Relaxed structures: MgCdS2

Hydrostatic pressure was applied to MgCdS2. The atoms and the lattice relaxed at each pressure.

MgCdS2 (P3m1), at 2 GPa, relaxed in LDA:
{"group": "P3m1", "cell": {"a": 3.991, "c": 6.44}, "sites": [["Cd", "1b", "1/3", "2/3", 0.997], ["Mg", "1a", 0, 0, 0.5044], ["S", "1a", 0, 0, 0.1314], ["S", "1b", "1/3", "2/3", 0.6131]]}

MgCdS2 (P3m1), at 4 GPa, relaxed in LDA:
{"group": "P3m1", "cell": {"a": 3.957, "c": 6.381}, "sites": [["Cd", "1b", "1/3", "2/3", 0.9967], ["Mg", "1a", 0, 0, 0.505], ["S", "1a", 0, 0, 0.132], ["S", "1b", "1/3", "2/3", 0.6123]]}

MgCdS2 (P3m1), at 8 GPa, relaxed in LDA:
{"group": "P3m1", "cell": {"a": 3.901, "c": 6.275}, "sites": [["Cd", "1b", "1/3", "2/3", 0.996], ["Mg", "1a", 0, 0, 0.5063], ["S", "1a", 0, 0, 0.133], ["S", "1b", "1/3", "2/3", 0.6106]]}
